Relaxed structures: CeAgCuGe2

Films of CeAgCuGe2 with (100) faces were cut to different thicknesses. Each has the bulk's composition, and bare surfaces. The in-plane lattice was held at the bulk's, and all atoms relaxed.

The (100) surface of CeAgCuGe2 (I-4m2), 4.2 Å film, spin-polarized, relaxed in PBE (VASP):
10
Lattice="4.2346 0 0 0 10.758 0 0 0 15.1227" pbc="T T F"
Ag 0 8.07 5.879
Ge 2.117 9.687 6.101
Ge 2.117 1.506 6.864
Ce 2.117 4.986 6.997
Cu 0 2.646 7.207
Cu 2.117 8.025 7.916
Ce 0 10.365 8.126
Ge 0 6.885 8.259
Ge 0 4.308 9.022
Ag 2.117 2.691 9.243
